Computed properties of Ti2WCr2Mo (C2/m)

Ti2WCr2Mo was derived from Zr2WMo3 (R-3m) by replacing 66.7% of the Mo by Cr in an ordered pattern, then replacing Zr by Ti.

We optimised the atoms and lattice with plane-wave r2SCAN in VASP, keeping the symmetry. We then ran RPA@r2SCAN (VASP) on the result. For comparison we relaxed it with the machine-learned potential MACE-MPA-0.

Computing times, on virtual CPUs of a shared Intel Xeon server
Method | k-points | One run
r2SCAN (VASP) | 9×9×9 | 4.9 min on 4 CPUs
OFR2 (VASP) | 9×9×9 | 3.3 min on 2 CPUs
RPA@r2SCAN (VASP) | n/a | 1.9 h on 16 CPUs
MACE-MPA-0 | n/a | under 1 s on 1 CPU
One run is the wall time to compute the 6-atom cell from scratch, at fixed geometry with those k-points, plus any analysis of its bands, orbitals and charges, which differs between methods. The RPA's time for a cell covers about twenty starts of its program, on the primitive cell and several k-meshes, which count as one run.

The properties listed below are for a state with no moment on Cr. The RPA's numerical error is about 5 meV per atom in a crystal with a clear gap and 15 in one without, or at times three times that, so it doesn't resolve smaller differences. Its formation energies count from magnetic elements whose own energies can be 0.1 to 0.2 eV per atom off. The density of states is a broadened average over interpolated bands, and can be 20% or more from the value at the Fermi level itself.

data_Ti2WCr2Mo
_symmetry_space_group_name_H-M 'C2/m'
_symmetry_Int_Tables_number 12
_cell_length_a 8.741
_cell_length_b 4.925
_cell_length_c 5.201
_cell_angle_alpha 90
_cell_angle_beta 125.93
_cell_angle_gamma 90
loop_
_atom_site_label
_atom_site_fract_x
_atom_site_fract_y
_atom_site_fract_z
Ti1 0.3767 0 0.1268
Cr1 0.25 0.25 0.5
Mo1 0 0 0.5
W1 0 0 0

Formation energy (eV/atom): r2SCAN gives 0.075, RPA@r2SCAN gives −0.006, MACE-MPA-0 gives −0.005
Volume per atom (Å³): r2SCAN gives 15.10, MACE-MPA-0 gives 15.29
Bulk modulus (GPa): MACE-MPA-0 gives 207
Density of states at E_F (states/eV per atom): r2SCAN gives 0.51

It has no band gap in r2SCAN, and the states at the Fermi level are mainly Cr d and Ti d.

At 0 K, MACE-MPA-0 finds no imaginary vibration in a supercell of 48 atoms. In r2SCAN it is unstable against its elements.